Relaxed structures: NpCuPO

In NpCuPO, one Np atom in 8 was replaced by Y or Lu. All runs used one cell of 32 atoms, in which the atoms and the lattice relaxed.

NpCuPO (P4/nmm), spin-polarized, relaxed in r2SCAN:
{"group": "P4/nmm", "origin": 2, "cell": {"a": 3.812, "c": 8.137}, "sites": [["Cu", "2a", 0.25, 0.75, 0], ["Np", "2c", 0.25, 0.25, 0.3402], ["O", "2b", 0.25, 0.75, 0.5], ["P", "2c", 0.25, 0.25, 0.828]]}

Y substituting for Np in NpCuPO (P4/nmm), 1 in 8, spin-polarized, relaxed in PBEsol:
{"group": "I4mm", "cell": {"a": 7.448, "c": 16.088}, "sites": [["Cu", "8d", 0, 0.25, 0.4986], ["Cu", "8d", 0, 0.2502, 0.0011], ["Np", "2a", 0, 0, 0.6692], ["Np", "4b", 0, 0.5, 0.171], ["Np", "8c", 0.2496, 0.2496, 0.3303], ["O", "8d", 0, 0.2484, 0.7505], ["O", "8d", 0, 0.2528, 0.2506], ["P", "2a", 0, 0, 0.4104], ["P", "2a", 0, 0, 0.9131], ["P", "4b", 0, 0.5, 0.4111], ["P", "8c", 0.2465, 0.2465, 0.5874], ["Y", "2a", 0, 0, 0.169]]}

Y substituting for Np in NpCuPO (P4/nmm), 1 in 8, spin-polarized, relaxed in r2SCAN:
{"group": "I4mm", "cell": {"a": 7.594, "c": 16.409}, "sites": [["Cu", "8d", 0, 0.249, 0.0012], ["Cu", "8d", 0, 0.25, 0.4992], ["Np", "2a", 0, 0, 0.6675], ["Np", "4b", 0, 0.5, 0.1702], ["Np", "8c", 0.2497, 0.2497, 0.3292], ["O", "8d", 0, 0.2505, 0.7495], ["O", "8d", 0, 0.2529, 0.2508], ["P", "2a", 0, 0, 0.4131], ["P", "2a", 0, 0, 0.9145], ["P", "4b", 0, 0.5, 0.4143], ["P", "8c", 0.2477, 0.2477, 0.5856], ["Y", "2a", 0, 0, 0.1738]]}

Lu substituting for Np in NpCuPO (P4/nmm), 1 in 8, spin-polarized, relaxed in PBEsol:
{"group": "I4mm", "cell": {"a": 7.433, "c": 16.08}, "sites": [["Cu", "8d", 0, 0.2497, 0.0014], ["Cu", "8d", 0, 0.2504, 0.4988], ["Lu", "2a", 0, 0, 0.1714], ["Np", "2a", 0, 0, 0.669], ["Np", "4b", 0, 0.5, 0.1707], ["Np", "8c", 0.2494, 0.2494, 0.3304], ["O", "8d", 0, 0.2488, 0.7505], ["O", "8d", 0, 0.2503, 0.2494], ["P", "2a", 0, 0, 0.4106], ["P", "2a", 0, 0, 0.9128], ["P", "4b", 0, 0.5, 0.4108], ["P", "8c", 0.247, 0.247, 0.5878]]}

Lu substituting for Np in NpCuPO (P4/nmm), 1 in 8, spin-polarized, relaxed in r2SCAN:
{"group": "I4mm", "cell": {"a": 7.576, "c": 16.417}, "sites": [["Cu", "8d", 0, 0.2485, 0.0014], ["Cu", "8d", 0, 0.2501, 0.4992], ["Lu", "2a", 0, 0, 0.177], ["Np", "2a", 0, 0, 0.6674], ["Np", "4b", 0, 0.5, 0.1699], ["Np", "8c", 0.2496, 0.2496, 0.3293], ["O", "8d", 0, 0.2503, 0.2494], ["O", "8d", 0, 0.2513, 0.75], ["P", "2a", 0, 0, 0.4129], ["P", "2a", 0, 0, 0.9144], ["P", "4b", 0, 0.5, 0.414], ["P", "8c", 0.248, 0.248, 0.5859]]}
